Tetragonal Cs10AgAuO4Te2 from first principles

Cs10AgAuO4Te2 was modelled from Cs5AgO2Te (P4/mmm) by replacing 50% of the Ag by Au in an ordered pattern.

Method
VASP relaxed the cell in r2SCAN, with PBE PAW potentials (O, Ag, Te, Cs_sv, Au), a 520 eV cutoff, Gaussian smearing of 0.02 eV. That geometry also served for the hybrid HSE06 (VASP). A copy was also relaxed with PBEsol (VASP) and the machine-learned potential SevenNet-l3i5+D3(BJ).

Computing times, on virtual CPUs of a shared AMD EPYC server
Method | k-points | One run
r2SCAN (VASP) | 3×3×3 | 5.5 min on 8 CPUs
PBEsol (VASP) | 3×3×3 | 3.8 min on 4 CPUs
MS2 (VASP) | 3×3×3 | 12 min on 4 CPUs
rMS-RPBEl (VASP) | 3×3×3 | 7.7 min on 4 CPUs
PBE0 (VASP) | 2×2×2 | 6.6 min on 16 CPUs
HSE06 (VASP) | 2×2×2 | 9.8 min on 16 CPUs
SevenNet-l3i5+D3(BJ) | n/a | 1.2 s on 1 CPU
One run is the wall time to compute the 18-atom cell from scratch, at fixed geometry with those k-points, plus any analysis of its bands, orbitals and charges, which differs between methods. Semilocal runs correct the energies, forces and stresses of HSE06 (VASP) for a coarse k-mesh, and a single run's time leaves them out.

Spin-orbit coupling is left out of the properties listed below, though the crystal holds Te. The HSE06 k-mesh is coarse, which can put its gap about 0.05 eV off.

Structure
Tetragonal, I4/mmm (No. 139), with a = 8.475 Å, c = 19.735 Å
O 4e (0, 0, 0.1020), 4e (0, 0, 0.3981)
Au 2a (0, 0, 0)
Ag 2b (0, 0, 1/2)
Te 4d (0, 1/2, 1/4)
Cs 4e (0, 0, 1/4), 16m (0.250, 0.250, 0.1165)

Properties
Property | Method and value
Band gap (eV) | r2SCAN gives 1.37, HSE06 gives 2.19, PBEsol gives 1.18
Formation energy (eV/atom) | r2SCAN gives −1.172, PBEsol gives −1.047, SevenNet-l3i5+D3(BJ) gives −1.035
Volume per atom (Å³) | r2SCAN gives 39.37, PBEsol gives 37.74, SevenNet-l3i5+D3(BJ) gives 38.86
Harmonic-mean electron mass (m_e) | HSE06 gives 0.567, PBEsol gives 0.521

In r2SCAN the gap is nearly direct in this ordered cell; the valence edge is mainly O p. PBE0 typically makes a semiconductor's gap 0.5 eV too wide. The hybrid PBE0 in the program VASP disagrees on the band gap, giving 2.89 eV.

Stability
At 0 K, SevenNet-l3i5+D3(BJ) finds it unstable, with imaginary vibration at the zone centre (down to 26i cm⁻¹).